Relaxed structures: SrW4O12

One point defect at a time was put into SrW4O12: W interstitial; H interstitial; C interstitial. The perfect cell has 34 atoms. Its lattice was held, and the atoms relaxed.

A neutral W interstitial in SrW4O12 (Im-3m), 34-atom cell, relaxed in r2SCAN (doubtful: the cell's symmetry or starting geometry may have kept it from a lower structure):
{"group": "P4/mmm", "cell": {"a": 7.68, "c": 7.68}, "sites": [["O", "4j", 0.2259, 0.2259, 0], ["O", "4k", 0.2786, 0.2786, 0.5], ["O", "8s", 0, 0.2271, 0.2991], ["O", "8t", 0.2496, 0.5, 0.2305], ["Sr", "1a", 0, 0, 0], ["Sr", "1d", 0.5, 0.5, 0.5], ["W", "1b", 0, 0, 0.5], ["W", "8r", 0.2538, 0.2538, 0.252]]}

A neutral W interstitial in SrW4O12 (Im-3m), 34-atom cell, relaxed in PBEsol (doubtful: the cell's symmetry or starting geometry may have kept it from a lower structure):
{"group": "P4/mmm", "cell": {"a": 7.677, "c": 7.677}, "sites": [["O", "4j", 0.2252, 0.2252, 0], ["O", "4k", 0.2791, 0.2791, 0.5], ["O", "8s", 0, 0.2244, 0.3038], ["O", "8t", 0.2495, 0.5, 0.2301], ["Sr", "1a", 0, 0, 0], ["Sr", "1d", 0.5, 0.5, 0.5], ["W", "1b", 0, 0, 0.5], ["W", "8r", 0.2539, 0.2539, 0.2523]]}

A neutral H interstitial in SrW4O12 (Im-3m), 34-atom cell, relaxed in r2SCAN (doubtful: the cell's symmetry or starting geometry may have kept it from a lower structure):
{"group": "P4/mmm", "cell": {"a": 7.68, "c": 7.68}, "sites": [["H", "1b", 0, 0, 0.5], ["O", "4j", 0.2472, 0.2472, 0], ["O", "4k", 0.2535, 0.2535, 0.5], ["O", "8s", 0, 0.2471, 0.2455], ["O", "8t", 0.2536, 0.5, 0.2537], ["Sr", "1a", 0, 0, 0], ["Sr", "1d", 0.5, 0.5, 0.5], ["W", "8r", 0.2501, 0.2501, 0.2499]]}

A neutral H interstitial in SrW4O12 (Im-3m), 34-atom cell, relaxed in PBEsol (doubtful: the cell's symmetry or starting geometry may have kept it from a lower structure):
{"group": "P4/mmm", "cell": {"a": 7.677, "c": 7.677}, "sites": [["H", "1b", 0, 0, 0.5], ["O", "4j", 0.2469, 0.2469, 0], ["O", "4k", 0.2534, 0.2534, 0.5], ["O", "8s", 0, 0.2467, 0.2461], ["O", "8t", 0.2536, 0.5, 0.2536], ["Sr", "1a", 0, 0, 0], ["Sr", "1d", 0.5, 0.5, 0.5], ["W", "8r", 0.2501, 0.2501, 0.2499]]}

A neutral C interstitial in SrW4O12 (Im-3m), 34-atom cell, relaxed in r2SCAN (doubtful: the cell's symmetry or starting geometry may have kept it from a lower structure):
{"group": "P4/mmm", "cell": {"a": 7.68, "c": 7.68}, "sites": [["C", "1b", 0, 0, 0.5], ["O", "4j", 0.2462, 0.2462, 0], ["O", "4k", 0.2541, 0.2541, 0.5], ["O", "8s", 0, 0.2461, 0.2477], ["O", "8t", 0.2537, 0.5, 0.2522], ["Sr", "1a", 0, 0, 0], ["Sr", "1d", 0.5, 0.5, 0.5], ["W", "8r", 0.2509, 0.2509, 0.2492]]}

A neutral C interstitial in SrW4O12 (Im-3m), 34-atom cell, relaxed in PBEsol (doubtful: the cell's symmetry or starting geometry may have kept it from a lower structure):
{"group": "P4/mmm", "cell": {"a": 7.677, "c": 7.677}, "sites": [["C", "1b", 0, 0, 0.5], ["O", "4j", 0.2451, 0.2451, 0], ["O", "4k", 0.2551, 0.2551, 0.5], ["O", "8s", 0, 0.2455, 0.2494], ["O", "8t", 0.2536, 0.5, 0.2512], ["Sr", "1a", 0, 0, 0], ["Sr", "1d", 0.5, 0.5, 0.5], ["W", "8r", 0.2508, 0.2508, 0.2494]]}
